Pb2Cd2S3Te (R-3m)

This crystal was built from Pb2Hg2S3Te (R-3m; itself made from Pb4S3Se by substitution) by replacing Hg by Cd.

The DFT code relaxed the cell in PBE, with the DFT code's soft PAW datasets, plane waves to 420 eV, Gaussian smearing of 0.1 eV. A copy was also relaxed with the machine-learned potential MACE-MPA-0 and r2SCAN.

Computing times, on virtual CPUs of a shared Intel Xeon (Granite Rapids) server
Method | k-points | One run
PBE | 10×10×10 | 2.7 min on 2 CPUs
r2SCAN | 10×10×10 | 1.8 min on 2 CPUs
MACE-MPA-0 | n/a | under 1 s on 1 CPU
One run is the wall time to compute the 8-atom cell from scratch, at fixed geometry with those k-points, plus any analysis of its bands, orbitals and charges, which differs between methods.

Spin-orbit coupling is left out of the properties listed below, though the crystal holds Pb and Te. The formation energy's elemental references include the S8 molecule.

The crystal is trigonal (R-3m). Its primitive cell in POSCAR format:
Pb2Cd2S3Te
1.0
2.0919 3.6233 0
-2.0919 3.6233 0
0 -2.4155 13.5967
S Te Cd Pb
3 1 2 2
Direct
0.2533 0.2533 0.76
0.5 0.5 0.5
0.7467 0.7467 0.24
0 0 0
0.3777 0.3777 0.1331
0.6223 0.6223 0.8669
0.8766 0.8766 0.6297
0.1234 0.1234 0.3703

Cd has 3 S at 2.82 and 3 Te at 3.02 Å; Pb has 6 S at 2.99 to 3.00 Å.

Band gap (eV): PBE gives 0.08, r2SCAN gives 0.38
Formation energy (eV/atom): PBE gives −0.468, MACE-MPA-0 gives −0.465, r2SCAN gives −0.617
Volume per atom (Å³): PBE gives 25.76, MACE-MPA-0 gives 25.91, r2SCAN gives 25.27
Bulk modulus (GPa): MACE-MPA-0 gives 50

At 0 K, MACE-MPA-0 finds no imaginary vibration in a supercell of 32 atoms.